Computed properties of Nb2Co2Cu (P4/mbm)

This crystal was derived from Ti2Co2Cu (P4/mbm) by replacing Ti by Nb.

Method
The DFT code relaxed the cell in r2SCAN, with the DFT code's soft PAW datasets, plane waves to 500 eV, Gaussian smearing of 0.1 eV. A copy was also relaxed with the hybrid HSE06 and PBEsol.

Computing times, on virtual CPUs of a shared AMD EPYC server
Method | k-points | One run
r2SCAN | 5×5×12 | 64 s on 1 CPU
PBEsol | 5×5×12 | 45 s on 1 CPU
r2SCAN (second run) | 5×5×12 | 44 s on 1 CPU
HSE06 | 5×5×11 | 53 s on 8 CPUs
HSEsol | 5×5×11 | 57 s on 8 CPUs
One run is the wall time to compute the 10-atom cell from scratch, at fixed geometry with those k-points, plus any analysis of its bands, orbitals and charges, which differs between methods.

A machine-learned potential finds that this structure, once disturbed, distorts and gains at least 5 meV per atom. The properties listed below are for a state with no moment on Co. HSE06 tends to make a metal's bands too wide and its moments too large, so a GGA is often nearer to measurement. The density of states is a broadened average over interpolated bands, and can be 20% or more from the value at the Fermi level itself.

Structure
The crystal is tetragonal (P4/mbm). Its primitive cell in extended XYZ format, in Å:
10
Lattice="6.8178 0 0 0 6.8178 0 0 0 2.9771" pbc="T T T"
Nb 1.184 4.593 0
Nb 5.634 2.225 0
Nb 2.225 1.184 0
Nb 4.593 5.634 0
Co 2.521 5.93 1.489
Co 4.297 0.888 1.489
Co 0.888 2.521 1.489
Co 5.93 4.297 1.489
Cu 0 0 1.489
Cu 3.409 3.409 1.489

Stability
At 0 K, PBEsol finds no imaginary vibration at the zone centre, though the machine-learned potential PET-OMat-S finds it unstable, with imaginary vibration in a supercell of 20 atoms (down to 49i cm⁻¹). In r2SCAN it is unstable against its elements.

Properties
Property | r2SCAN | HSE06 | PBEsol
Formation energy (eV/atom) | 0.037 | 0.187 | −0.063
Volume per atom (Å³) | 13.84 | 13.77 | 13.61
Bulk modulus (GPa) | 204 | n/a | 210
Density of states within 0.4 eV of E_F (states/eV per atom) | 0.79 | 0.49 | 0.86
Shear modulus (GPa) | 68 | n/a | 67
Debye temperature from elasticity (K) | 388 | n/a | 384

It has no band gap in r2SCAN, and the states at the Fermi level are mainly Nb d and Co d. It has none in HSE06 or HSEsol either.